Relaxed structures: WMoO6

In WMoO6, every W atom was replaced by Cr, Se, Te or Re. Each began in the structure of WMoO6, and the atoms and the lattice relaxed within its symmetry.

ReMoO6 (Cmmm), held on the lattice of WMoO6, relaxed in PBE:
{"group": "Cmmm", "cell": {"a": 7.436, "b": 12.881, "c": 7.643}, "sites": [["Mo", "2c", 0, 0.5, 0.5], ["Mo", "4e", 0.25, 0.25, 0], ["O", "4i", 0, 0.2164, 0], ["O", "4j", 0, 0.2159, 0.5], ["O", "4l", 0, 0.5, 0.2485], ["O", "8m", 0.25, 0.25, 0.2533], ["O", "8p", 0.1746, 0.3938, 0], ["O", "8q", 0.1774, 0.3903, 0.5], ["Re", "2b", 0, 0.5, 0], ["Re", "4f", 0.25, 0.25, 0.5]]}
